Relaxed structures: ZrNi2Si2

In ZrNi2Si2, one Si atom in 10 was replaced by V, Ru or Ir. All runs used one cell of 25 atoms, in which the atoms and the lattice relaxed.

ZrNi2Si2 (I4/mmm), relaxed in HISS:
{"group": "I4/mmm", "cell": {"a": 3.75, "c": 9.488}, "sites": [["Ni", "4d", 0, 0.5, 0.25], ["Si", "4e", 0, 0, 0.3779], ["Zr", "2a", 0, 0, 0]]}

V substituting for Si in ZrNi2Si2 (I4/mmm), 1 in 10, relaxed in r2SCAN:
{"group": "I4", "cell": {"a": 8.37, "c": 9.778}, "sites": [["Ni", "4b", 0, 0.5, 0.0524], ["Ni", "8c", 0.098, 0.7999, 0.5527], ["Ni", "8c", 0.1018, 0.799, 0.0469], ["Si", "2a", 0, 0, 0.4178], ["Si", "8c", 0.1, 0.3033, 0.9199], ["Si", "8c", 0.1013, 0.2997, 0.6807], ["V", "2a", 0, 0, 0.1762], ["Zr", "2a", 0, 0, 0.799], ["Zr", "8c", 0.0999, 0.2982, 0.3002]]}

V substituting for Si in ZrNi2Si2 (I4/mmm), 1 in 10, relaxed in PBEsol:
{"group": "I4", "cell": {"a": 8.316, "c": 9.781}, "sites": [["Ni", "4b", 0, 0.5, 0.0521], ["Ni", "8c", 0.0981, 0.7994, 0.5529], ["Ni", "8c", 0.1013, 0.7998, 0.0468], ["Si", "2a", 0, 0, 0.4187], ["Si", "8c", 0.1, 0.3033, 0.919], ["Si", "8c", 0.1017, 0.3, 0.6811], ["V", "2a", 0, 0, 0.1789], ["Zr", "2a", 0, 0, 0.7989], ["Zr", "8c", 0.0999, 0.2981, 0.3001]]}

V substituting for Si in ZrNi2Si2 (I4/mmm), 1 in 10, relaxed in r2SCAN+rVV10+SOC:
{"group": "I4", "cell": {"a": 8.348, "c": 9.761}, "sites": [["Ni", "4b", 0, 0.5, 0.0524], ["Ni", "8c", 0.098, 0.7999, 0.5527], ["Ni", "8c", 0.1017, 0.7991, 0.0469], ["Si", "2a", 0, 0, 0.4178], ["Si", "8c", 0.1, 0.3033, 0.9198], ["Si", "8c", 0.1013, 0.2997, 0.6808], ["V", "2a", 0, 0, 0.1764], ["Zr", "2a", 0, 0, 0.7992], ["Zr", "8c", 0.1, 0.2982, 0.3002]]}

V substituting for Si in ZrNi2Si2 (I4/mmm), 1 in 10, relaxed in HISS:
{"group": "I4", "cell": {"a": 8.37, "c": 9.615}, "sites": [["Ni", "4b", 0, 0.5, 0.0529], ["Ni", "8c", 0.0981, 0.801, 0.5521], ["Ni", "8c", 0.1019, 0.7989, 0.0481], ["Si", "2a", 0, 0, 0.4164], ["Si", "8c", 0.1001, 0.3031, 0.9219], ["Si", "8c", 0.1003, 0.2991, 0.6795], ["V", "2a", 0, 0, 0.1731], ["Zr", "2a", 0, 0, 0.7978], ["Zr", "8c", 0.1, 0.2982, 0.3001]]}

V substituting for Si in ZrNi2Si2 (I4/mmm), 1 in 10, relaxed in HSE06:
{"group": "I4", "cell": {"a": 8.381, "c": 9.702}, "sites": [["Ni", "4b", 0, 0.5, 0.0528], ["Ni", "8c", 0.098, 0.8005, 0.5523], ["Ni", "8c", 0.1017, 0.7994, 0.048], ["Si", "2a", 0, 0, 0.4168], ["Si", "8c", 0.1, 0.3033, 0.9209], ["Si", "8c", 0.1007, 0.2993, 0.68], ["V", "2a", 0, 0, 0.1746], ["Zr", "2a", 0, 0, 0.7981], ["Zr", "8c", 0.1001, 0.298, 0.3]]}

Ru substituting for Si in ZrNi2Si2 (I4/mmm), 1 in 10, relaxed in r2SCAN:
{"group": "I4", "cell": {"a": 8.36, "c": 9.833}, "sites": [["Ni", "4b", 0, 0.5, 0.0502], ["Ni", "8c", 0.0997, 0.8003, 0.0423], ["Ni", "8c", 0.1009, 0.7969, 0.5544], ["Ru", "2a", 0, 0, 0.2046], ["Si", "2a", 0, 0, 0.4325], ["Si", "8c", 0.1001, 0.3024, 0.9177], ["Si", "8c", 0.1017, 0.3016, 0.679], ["Zr", "2a", 0, 0, 0.7963], ["Zr", "8c", 0.0983, 0.2964, 0.2981]]}

Ru substituting for Si in ZrNi2Si2 (I4/mmm), 1 in 10, relaxed in PBEsol:
{"group": "I4", "cell": {"a": 8.309, "c": 9.833}, "sites": [["Ni", "4b", 0, 0.5, 0.0494], ["Ni", "8c", 0.0988, 0.8016, 0.0426], ["Ni", "8c", 0.1012, 0.7961, 0.5548], ["Ru", "2a", 0, 0, 0.2065], ["Si", "2a", 0, 0, 0.4337], ["Si", "8c", 0.1002, 0.3023, 0.9167], ["Si", "8c", 0.1022, 0.3023, 0.6792], ["Zr", "2a", 0, 0, 0.7959], ["Zr", "8c", 0.0984, 0.2964, 0.298]]}

Ru substituting for Si in ZrNi2Si2 (I4/mmm), 1 in 10, relaxed in r2SCAN+rVV10+SOC:
{"group": "I4", "cell": {"a": 8.339, "c": 9.813}, "sites": [["Ni", "4b", 0, 0.5, 0.0503], ["Ni", "8c", 0.0996, 0.8004, 0.0424], ["Ni", "8c", 0.1009, 0.7968, 0.5543], ["Ru", "2a", 0, 0, 0.2043], ["Si", "2a", 0, 0, 0.4323], ["Si", "8c", 0.1001, 0.3024, 0.9176], ["Si", "8c", 0.1017, 0.3016, 0.6791], ["Zr", "2a", 0, 0, 0.7963], ["Zr", "8c", 0.0984, 0.2966, 0.2981]]}

Ru substituting for Si in ZrNi2Si2 (I4/mmm), 1 in 10, relaxed in HISS:
{"group": "I4", "cell": {"a": 8.351, "c": 9.694}, "sites": [["Ni", "4b", 0, 0.5, 0.0509], ["Ni", "8c", 0.1008, 0.7983, 0.0408], ["Ni", "8c", 0.1008, 0.7976, 0.5547], ["Ru", "2a", 0, 0, 0.2054], ["Si", "2a", 0, 0, 0.4335], ["Si", "8c", 0.0997, 0.3027, 0.9193], ["Si", "8c", 0.1013, 0.3012, 0.6779], ["Zr", "2a", 0, 0, 0.7955], ["Zr", "8c", 0.0974, 0.2941, 0.2982]]}

Ru substituting for Si in ZrNi2Si2 (I4/mmm), 1 in 10, relaxed in HSE06:
{"group": "I4", "cell": {"a": 8.354, "c": 9.792}, "sites": [["Ni", "4b", 0, 0.5, 0.0501], ["Ni", "8c", 0.0997, 0.8001, 0.0412], ["Ni", "8c", 0.1014, 0.7968, 0.555], ["Ru", "2a", 0, 0, 0.2075], ["Si", "2a", 0, 0, 0.4347], ["Si", "8c", 0.0999, 0.3025, 0.918], ["Si", "8c", 0.1016, 0.3017, 0.6783], ["Zr", "2a", 0, 0, 0.7952], ["Zr", "8c", 0.0975, 0.2943, 0.2981]]}

Ir substituting for Si in ZrNi2Si2 (I4/mmm), 1 in 10, relaxed in r2SCAN:
{"group": "I4", "cell": {"a": 8.372, "c": 9.83}, "sites": [["Ir", "2a", 0, 0, 0.2089], ["Ni", "4b", 0, 0.5, 0.0489], ["Ni", "8c", 0.0987, 0.8012, 0.0415], ["Ni", "8c", 0.1013, 0.7961, 0.5549], ["Si", "2a", 0, 0, 0.4366], ["Si", "8c", 0.1009, 0.3022, 0.917], ["Si", "8c", 0.1023, 0.3026, 0.6783], ["Zr", "2a", 0, 0, 0.7952], ["Zr", "8c", 0.0992, 0.2986, 0.2986]]}

Ir substituting for Si in ZrNi2Si2 (I4/mmm), 1 in 10, relaxed in PBEsol:
{"group": "I4", "cell": {"a": 8.325, "c": 9.821}, "sites": [["Ir", "2a", 0, 0, 0.2095], ["Ni", "4b", 0, 0.5, 0.0484], ["Ni", "8c", 0.0981, 0.8019, 0.0419], ["Ni", "8c", 0.1015, 0.7956, 0.5551], ["Si", "2a", 0, 0, 0.4371], ["Si", "8c", 0.101, 0.3021, 0.9162], ["Si", "8c", 0.1025, 0.303, 0.6786], ["Zr", "2a", 0, 0, 0.7953], ["Zr", "8c", 0.0993, 0.2986, 0.2985]]}

Ir substituting for Si in ZrNi2Si2 (I4/mmm), 1 in 10, relaxed in r2SCAN+rVV10+SOC:
{"group": "I4", "cell": {"a": 8.351, "c": 9.809}, "sites": [["Ir", "2a", 0, 0, 0.2083], ["Ni", "4b", 0, 0.5, 0.049], ["Ni", "8c", 0.0986, 0.8013, 0.0418], ["Ni", "8c", 0.1013, 0.7961, 0.5548], ["Si", "2a", 0, 0, 0.4363], ["Si", "8c", 0.1008, 0.3022, 0.9169], ["Si", "8c", 0.1022, 0.3025, 0.6784], ["Zr", "2a", 0, 0, 0.7953], ["Zr", "8c", 0.0992, 0.2987, 0.2986]]}

Ir substituting for Si in ZrNi2Si2 (I4/mmm), 1 in 10, relaxed in HISS:
{"group": "I4", "cell": {"a": 8.36, "c": 9.697}, "sites": [["Ir", "2a", 0, 0, 0.2106], ["Ni", "4b", 0, 0.5, 0.0491], ["Ni", "8c", 0.0993, 0.8005, 0.0399], ["Ni", "8c", 0.1013, 0.7963, 0.5557], ["Si", "2a", 0, 0, 0.4395], ["Si", "8c", 0.1003, 0.3025, 0.9182], ["Si", "8c", 0.1023, 0.3027, 0.6768], ["Zr", "2a", 0, 0, 0.7942], ["Zr", "8c", 0.0983, 0.2962, 0.2989]]}

Ir substituting for Si in ZrNi2Si2 (I4/mmm), 1 in 10, relaxed in HSE06:
{"group": "I4", "cell": {"a": 8.368, "c": 9.785}, "sites": [["Ir", "2a", 0, 0, 0.2114], ["Ni", "4b", 0, 0.5, 0.0486], ["Ni", "8c", 0.0984, 0.8016, 0.0404], ["Ni", "8c", 0.1018, 0.7958, 0.5557], ["Si", "2a", 0, 0, 0.4397], ["Si", "8c", 0.1005, 0.3024, 0.9171], ["Si", "8c", 0.1024, 0.303, 0.6774], ["Zr", "2a", 0, 0, 0.7941], ["Zr", "8c", 0.0985, 0.2965, 0.2988]]}
